Relaxed structures: K2AuCuTe2

In K2AuCuTe2, every K atom was replaced by Li, Na or Rb. Each began in the structure of K2AuCuTe2, and the atoms and the lattice relaxed within its symmetry.

K2AuCuTe2 (P-6m2), relaxed in PBEsol (VASP):
{"group": "P-6m2", "cell": {"a": 4.561, "c": 9.86}, "sites": [["Au", "1d", "1/3", "2/3", 0.5], ["Cu", "1a", 0, 0, 0], ["K", "2i", "2/3", "1/3", 0.2482], ["Te", "1b", 0, 0, 0.5], ["Te", "1c", "1/3", "2/3", 0]]}

Li2AuCuTe2 (P-6m2), unstable to distortion according to a learned potential, relaxed in PBEsol (VASP):
{"group": "P-6m2", "cell": {"a": 4.491, "c": 7.338}, "sites": [["Au", "1d", "1/3", "2/3", 0.5], ["Cu", "1a", 0, 0, 0], ["Li", "2i", "2/3", "1/3", 0.2471], ["Te", "1b", 0, 0, 0.5], ["Te", "1c", "1/3", "2/3", 0]]}

Na2AuCuTe2 (P-6m2), relaxed in PBEsol (VASP):
{"group": "P-6m2", "cell": {"a": 4.523, "c": 8.45}, "sites": [["Au", "1d", "1/3", "2/3", 0.5], ["Cu", "1a", 0, 0, 0], ["Na", "2i", "2/3", "1/3", 0.2474], ["Te", "1b", 0, 0, 0.5], ["Te", "1c", "1/3", "2/3", 0]]}

Rb2AuCuTe2 (P-6m2), relaxed in PBEsol (VASP):
{"group": "P-6m2", "cell": {"a": 4.581, "c": 10.487}, "sites": [["Au", "1d", "1/3", "2/3", 0.5], ["Cu", "1a", 0, 0, 0], ["Rb", "2i", "2/3", "1/3", 0.2484], ["Te", "1b", 0, 0, 0.5], ["Te", "1c", "1/3", "2/3", 0]]}

Rb2AuCuTe2 (P-6m2), held on the lattice of K2AuCuTe2, relaxed in r2SCAN (VASP):
{"group": "P-6m2", "cell": {"a": 4.604, "c": 9.901}, "sites": [["Au", "1d", "1/3", "2/3", 0.5], ["Cu", "1a", 0, 0, 0], ["Rb", "2i", "2/3", "1/3", 0.2483], ["Te", "1b", 0, 0, 0.5], ["Te", "1c", "1/3", "2/3", 0]]}

Rb2AuCuTe2 (P-6m2), held on the lattice of K2AuCuTe2, relaxed in PBEsol (VASP):
{"group": "P-6m2", "cell": {"a": 4.561, "c": 9.859}, "sites": [["Au", "1d", "1/3", "2/3", 0.5], ["Cu", "1a", 0, 0, 0], ["Rb", "2i", "2/3", "1/3", 0.2479], ["Te", "1b", 0, 0, 0.5], ["Te", "1c", "1/3", "2/3", 0]]}
